In3AlO6 (Cm)

This crystal was modelled from Ga3AlO6 (Cm; itself made from Ga2O3 by substitution) by replacing Ga by In.

Method
The DFT code relaxed the cell in PBEsol, with the DFT code's soft PAW datasets, plane waves to 420 eV, Gaussian smearing of 0.02 eV. That geometry also served for r2SCAN+D3(BJ)-ATM. A copy was also relaxed with the machine-learned potential MACE-MPA-0.

Computing times, on virtual CPUs of a shared Intel Xeon (Granite Rapids) server
Method | k-points | One run
PBEsol | 9×9×5 | 3.6 min on 1 CPU
r2SCAN+D3(BJ)-ATM | 9×9×5 | 4 min on 1 CPU
MACE-MPA-0 | n/a | under 1 s on 1 CPU
One run is the wall time to compute the 10-atom cell from scratch, at fixed geometry with those k-points, plus any analysis of its bands, orbitals and charges, which differs between methods.

Structure
The crystal is monoclinic (Cm). Its primitive cell in JSON:
{"lattice_angstrom": [[5.8829, -1.5982, -0.1679], [5.8829, 1.5982, -0.1679], [-1.4679, 0.0, 6.4989]], "species": ["O", "O", "O", "O", "O", "O", "Al", "In", "In", "In"], "fractional": [[0.4975, 0.4975, 0.2285], [0.5184, 0.5184, 0.7951], [0.1561, 0.1561, 0.5188], [0.8251, 0.8251, 0.442], [0.7921, 0.7921, 0.8618], [0.1918, 0.1918, 0.1587], [0.6565, 0.6565, 0.331], [0.3454, 0.3454, 0.6573], [0.132, 0.132, 0.8329], [0.8851, 0.8851, 0.1739]]}

Properties
Property | PBEsol | MACE-MPA-0 | r2SCAN+D3(BJ)-ATM
Band gap (eV) | 1.12 | n/a | 1.74
Formation energy (eV/atom) | −1.859 | −1.947 | n/a
Volume per atom (Å³) | 12.14 | 12.52 | n/a
Harmonic-mean electron mass (m_e) | 0.191 | n/a | 0.227

In PBEsol the gap is indirect; the valence edge is mainly O p; the conduction edge is mainly In s and O s.

Stability
At 0 K, MACE-MPA-0 finds it unstable, with imaginary vibration at the zone centre (down to 85i cm⁻¹).